Relaxed structures: MgPd

One point defect at a time was put into MgPd: Pd-on-Mg antisite; Pd vacancy; Mg-on-Pd antisite. The perfect cell has 32 atoms. Its lattice was held, and the atoms relaxed.

A neutral Pd-on-Mg antisite in MgPd (Pm-3m), 32-atom cell, relaxed in r2SCAN (VASP):
{"group": "Fm-3m", "cell": {"a": 12.619}, "sites": [["Mg", "4b", 0, 0, 0.5], ["Mg", "8c", 0.25, 0.25, 0.25], ["Mg", "24d", 0, 0.25, 0.25], ["Mg", "24e", 0, 0, 0.2448], ["Pd", "4a", 0, 0, 0], ["Pd", "32f", 0.1242, 0.1242, 0.3758], ["Pd", "32f", 0.1266, 0.1266, 0.1266]]}

A neutral Pd-on-Mg antisite in MgPd (Pm-3m), 32-atom cell, relaxed in PBEsol (VASP):
{"group": "Fm-3m", "cell": {"a": 12.581}, "sites": [["Mg", "4b", 0, 0, 0.5], ["Mg", "8c", 0.25, 0.25, 0.25], ["Mg", "24d", 0, 0.25, 0.25], ["Mg", "24e", 0, 0, 0.2448], ["Pd", "4a", 0, 0, 0], ["Pd", "32f", 0.1243, 0.1243, 0.3757], ["Pd", "32f", 0.1262, 0.1262, 0.1262]]}

A neutral Pd vacancy in MgPd (Pm-3m), 32-atom cell, relaxed in r2SCAN (VASP):
{"group": "Fm-3m", "cell": {"a": 12.619}, "sites": [["Mg", "32f", 0.1234, 0.1234, 0.1234], ["Mg", "32f", 0.1256, 0.1256, 0.3744], ["Pd", "4b", 0, 0, 0.5], ["Pd", "8c", 0.25, 0.25, 0.25], ["Pd", "24d", 0, 0.25, 0.25], ["Pd", "24e", 0, 0, 0.2534]]}

A neutral Pd vacancy in MgPd (Pm-3m), 32-atom cell, relaxed in PBEsol (VASP):
{"group": "Fm-3m", "cell": {"a": 12.581}, "sites": [["Mg", "32f", 0.1231, 0.1231, 0.1231], ["Mg", "32f", 0.1256, 0.1256, 0.3744], ["Pd", "4b", 0, 0, 0.5], ["Pd", "8c", 0.25, 0.25, 0.25], ["Pd", "24d", 0, 0.25, 0.25], ["Pd", "24e", 0, 0, 0.254]]}

A neutral Mg-on-Pd antisite in MgPd (Pm-3m), 32-atom cell, relaxed in r2SCAN (VASP):
{"group": "Fm-3m", "cell": {"a": 12.619}, "sites": [["Mg", "4a", 0, 0, 0], ["Mg", "32f", 0.1239, 0.1239, 0.3761], ["Mg", "32f", 0.1298, 0.1298, 0.1298], ["Pd", "4b", 0, 0, 0.5], ["Pd", "8c", 0.25, 0.25, 0.25], ["Pd", "24d", 0, 0.25, 0.25], ["Pd", "24e", 0, 0, 0.2451]]}

A neutral Mg-on-Pd antisite in MgPd (Pm-3m), 32-atom cell, relaxed in PBEsol (VASP):
{"group": "Fm-3m", "cell": {"a": 12.581}, "sites": [["Mg", "4a", 0, 0, 0], ["Mg", "32f", 0.1239, 0.1239, 0.3761], ["Mg", "32f", 0.1298, 0.1298, 0.1298], ["Pd", "4b", 0, 0, 0.5], ["Pd", "8c", 0.25, 0.25, 0.25], ["Pd", "24d", 0, 0.25, 0.25], ["Pd", "24e", 0, 0, 0.2454]]}
